Relaxed structures: CoNiAl3

The amount of Zn in CoNiAl3 was varied, by putting it in place of one Ni atom in cells of 35 and 20 atoms. In each cell the atoms and the lattice relaxed.

Zn substituting for Ni in CoNiAl3 (R3m), 14.3% Zn, spin-polarized, relaxed in PBEsol (VASP):
{"group": "R3", "cell": {"a": 7.273, "c": 30.826}, "sites": [["Al", "3a", 0, 0, 0.1057], ["Al", "3a", 0, 0, 0.5126], ["Al", "3a", 0, 0, 0.9218], ["Al", "9b", 0.0417, 0.8049, 0.5903], ["Al", "9b", 0.0495, 0.8103, 0.1809], ["Al", "9b", 0.0572, 0.8177, 0.7737], ["Al", "9b", 0.1418, 0.4251, 0.5143], ["Al", "9b", 0.1419, 0.4284, 0.923], ["Al", "9b", 0.147, 0.4326, 0.1017], ["Co", "3a", 0, 0, 0.7125], ["Co", "9b", 0.0529, 0.6097, 0.0456], ["Co", "9b", 0.1495, 0.437, 0.7116], ["Ni", "9b", 0.0505, 0.8179, 0.9823], ["Ni", "9b", 0.1342, 0.4363, 0.3165], ["Zn", "3a", 0, 0, 0.3272]]}

Zn substituting for Ni in CoNiAl3 (R3m), 25% Zn, spin-polarized, relaxed in PBEsol (VASP):
{"group": "R3m", "cell": {"a": 5.504, "c": 30.849}, "sites": [["Al", "3a", 0, 0, 0.2016], ["Al", "3a", 0, 0, 0.6051], ["Al", "3a", 0, 0, 0.7905], ["Al", "9b", 0.0006, 0.5003, 0.7926], ["Al", "9b", 0.1669, 0.3338, 0.9443], ["Al", "9b", 0.1683, 0.3366, 0.5334], ["Co", "3a", 0, 0, 0.0036], ["Co", "9b", 0.1845, 0.369, 0.3341], ["Ni", "9b", 0.1705, 0.341, 0.7322], ["Zn", "3a", 0, 0, 0.3892]]}
